TiTa2W3 (Cmm2)

The starting structure is that of Ta (Im-3m), with 1/2 of the Ta replaced by W and 1/6 of the Ta replaced by Ti in one ordered arrangement.

How was it computed?
The DFT code relaxed the cell in r2SCAN, with the DFT code's soft PAW datasets, plane waves to 500 eV, Gaussian smearing of 0.1 eV. A copy was also relaxed with PBEsol.

Computing times, on virtual CPUs of a shared AMD EPYC server
Method | k-points | One run
r2SCAN | 14×14×3 | 84 s on 1 CPU
PBEsol | 14×14×3 | 54 s on 1 CPU
r2SCAN+SOC | 14×14×3 | 1.8 min on 2 CPUs
HSE06 | 11×11×3 | 77 s on 4 CPUs
HISS+SOC | 11×11×3 | 3.6 min on 16 CPUs
PBEsol+DMFT (w2dynamics) | 14×14×2 | not given
One run is the wall time to compute the 6-atom cell from scratch, at fixed geometry with those k-points, plus any analysis of its bands, orbitals and charges, which differs between methods. DMFT's k-points and times are for primitive cells, which can have fewer atoms, and one run covers its bands and all the iterations of its loop.

The plasma energy is the unscreened one, from the bands' slopes on the Fermi surface, which was sampled on a fine grid of its own, and not on the k-mesh. It is not the plasmon's energy, which is shifted by transitions between bands. Among metals that have been measured, Drude fits to optical data mostly come within 10% of such values for simple and noble metals. They are up to about 40% lower for transition metals and their compounds, and lower still for strongly correlated ones. The mean over directions is a root mean square. Spin-orbit coupling can matter with Ta and W: in tests on metals with 5d elements, it lowered the plasma energy by 5% typically and 17% at most. The resistivity is only the part that phonons cause in a perfect, ordered crystal, by the Boltzmann equation with harmonic phonons and no thermal expansion. In tests, half of 74 compounds measured 1.1 to 2 times r2SCAN's value, or 1.2 to 2.1 times PBEsol's, in part from their defects. A quarter measured more, carbides often several times as much, and a few about a third less than was computed. Spin-orbit coupling is left out, and can matter with Ta or W: in tests with Ta, W, Re, Ir and Pt, leaving it out put the resistivity 4 to 36% low. The mean over directions is the inverse of the mean conductivity, and is near a polycrystal's value.

What does the calculation predict?
Method | Formation energy (eV/atom) | Volume per atom (Å³) | Resistivity from phonons at 300 K (mean over directions), in μΩ cm | Drude plasma energy (mean over directions), in eV
r2SCAN | −0.001 | 16.67 | n/a | 5.66
PBEsol | −0.013 | 16.35 | 25.0 | 5.88

It has no band gap in r2SCAN, and the states at the Fermi level are mainly Ta d, Ti d and W d. It has none in HSE06 or HISS+SOC either. Dynamical mean-field theory (PBEsol+DMFT in w2dynamics; U = 3.7 eV and J = 0.57 eV on Ti d) describes the paramagnet at 600 K. Such results depend on U and J. The paramagnet is a Fermi liquid. It has a mass enhancement of 1.1 and no large unscreened d moment.

What is known of its stability?
At 0 K, r2SCAN finds an imaginary vibration in a supercell of 432 atoms, which may only come from too few k-points, though PBEsol finds no imaginary vibration in a supercell of 300 atoms.

Where are the atoms?
The crystal is orthorhombic (Cmm2). Its primitive cell in POSCAR format:
TiTa2W3
1.0
1.5958 -2.283 0
1.5958 2.283 0
0 0 13.7289
Ti Ta W
1 2 3
Direct
0.5 0.5 0.5103
0.5 0.5 0.1584
0 0 0.3352
0 0 0.992
0 0 0.6721
0.5 0.5 0.832